Computed properties of Rh2FeSe6 (C2/m)

Rh2FeSe6 was built from Rh2CoSe6 (C2/m) by replacing Co by Fe.

GPAW relaxed the cell in PBEsol, with GPAW's PBE PAW data sets, plane waves to 650 eV, Gaussian smearing of 0.1 eV. That geometry also served for r2SCAN (VASP). A copy was also relaxed with the machine-learned potential PET-OMat-S.

Computing times, on virtual CPUs of a shared Intel Xeon server
Method | k-points | One run
PBEsol (GPAW) | 8×6×8 | 4.3 min on 8 CPUs
r2SCAN (VASP) | 8×6×8 | not given
PET-OMat-S | n/a | under 1 s on 1 CPU
PBEsol+DMFT (w2dynamics) | 10×8×10 | not given
One run is the wall time to compute the 9-atom cell from scratch, at fixed geometry with those k-points, plus any analysis of its bands, orbitals and charges, which differs between methods. DMFT's k-points and times are for primitive cells, which can have fewer atoms, and one run covers its bands and all the iterations of its loop.

The properties listed below are for a state with no moment on Fe. The density of states is a broadened average over interpolated bands, and can be 20% or more from the value at the Fermi level itself. A review of the runs doubts the density of states, as the average over energy may be far from the value at the Fermi level itself, and can even change the other way.

The crystal is monoclinic (C2/m). Its primitive cell in POSCAR format:
Rh2FeSe6
1.0
0 3.6541 0
-0.0687 0 4.8334
9.1157 -1.8271 -0.0622
Fe Se Rh
1 6 2
Direct
0 0 0
0.1172 0.8075 0.2343
0.8828 0.1925 0.7657
0.2155 0.2508 0.431
0.7845 0.7492 0.569
0.4609 0.7202 0.9217
0.5391 0.2798 0.0783
0.3424 0.484 0.6849
0.6576 0.516 0.3151

Formation energy (eV/atom): PBEsol gives −0.444, PET-OMat-S gives −0.378
Volume per atom (Å³): PBEsol gives 17.89, PET-OMat-S gives 18.73
Bulk modulus (GPa): PET-OMat-S gives 95
Density of states at E_F (states/eV per atom): PBEsol gives 0.36, r2SCAN gives 0.25

It has no band gap in PBEsol, and the states at the Fermi level are mainly Fe d, Rh d and Se p. Dynamical mean-field theory (PBEsol+DMFT in w2dynamics; U = 6.6 eV and J = 0.82 eV on Fe d; U = 4.5 eV and J = 0.67 eV on Rh d; a static U of 3 eV on Se p) describes the paramagnet at 600 K. Such results depend on U and J, and some true Mott insulators stay metals. The paramagnet is a Fermi liquid. It has a mass enhancement of 1.1 and no large unscreened d moment.

At 0 K, PET-OMat-S finds no imaginary vibration in a supercell of 72 atoms.